Computed properties of Zn2HgS3 (Cmc21)

This crystal was modelled from Cd2HgS3 (Cmc21) by replacing Cd by Zn.

The geometry is from HSE06 (our DFT code, 420 eV cutoff) under symmetry constraints. Values from r2SCAN (our DFT code) and r2SCAN+D3(BJ)-ATM+SOC (our DFT code) follow a separate relaxation.

Computing times, on virtual CPUs of a shared AMD EPYC server
Method | k-points | One run
HSE06 (our DFT code) | 3×3×3 | 70 s on 2 CPUs
r2SCAN (our DFT code) | 4×4×4 | 62 s on 1 CPU
r2SCAN+D3(BJ)-ATM+SOC (our DFT code) | 4×4×4 | 92 s on 2 CPUs
M08-HX (VASP) | 2×2×2 | not given
One run is the wall time to compute the 12-atom cell from scratch, at fixed geometry with those k-points, plus any analysis of its bands, orbitals and charges, which differs between methods. Semilocal runs correct the energies, forces and stresses of HSE06 (our DFT code) for a coarse k-mesh, and a single run's time leaves them out.

The formation energy's elemental references include the S8 molecule. The HSE06 k-mesh is coarse, which can put its gap about 0.05 eV off.

The crystal is orthorhombic (Cmc21). Its primitive cell in extended XYZ format, in Å:
12
Lattice="5.916 -3.4181 0 5.916 3.4181 0 0 0 6.453" pbc="T T T"
S 5.916 2.14 2.566
S 5.916 -2.14 5.792
S 8.02 1.063 5.592
S 3.812 -1.063 2.365
S 3.812 1.063 5.592
S 8.02 -1.063 2.365
Zn 7.925 1.12 3.234
Zn 3.907 -1.12 0.007
Zn 3.907 1.12 3.234
Zn 7.925 -1.12 0.007
Hg 5.916 2.223 0.006
Hg 5.916 -2.223 3.232

Band gap (eV): HSE06 gives 2.17, r2SCAN gives 1.53, r2SCAN+D3(BJ)-ATM+SOC gives 1.58
Formation energy (eV/atom): HSE06 gives −0.727, r2SCAN gives −0.736, r2SCAN+D3(BJ)-ATM+SOC gives −0.781
Volume per atom (Å³): HSE06 gives 21.75, r2SCAN gives 21.47, r2SCAN+D3(BJ)-ATM+SOC gives 21.14
Bulk modulus (GPa): HSE06 gives 69, r2SCAN gives 71

In HSE06 the gap is direct. M08-HX typically makes a semiconductor's gap 2.1 eV too wide. The hybrid M08-HX in the program VASP disagrees on the band gap, giving 4.67 eV. Local-orbital LDA in the program CP2K disagrees on the band gap, giving 0.86 eV.

At 0 K, PBEsol in our DFT code finds no imaginary vibration at the zone centre.